Relaxed structures: LiBeAs

In LiBeAs, every As atom was replaced by P or Bi. Each began in the structure of LiBeAs, and the atoms and the lattice relaxed within its symmetry.

LiBeP (P4/nmm), held on the lattice of LiBeAs, relaxed in PBE (VASP):
{"group": "P4/nmm", "origin": 2, "cell": {"a": 3.746, "c": 6.205}, "sites": [["Be", "2a", 0.25, 0.75, 0], ["Li", "2c", 0.25, 0.25, 0.6488], ["P", "2c", 0.25, 0.25, 0.2094]]}
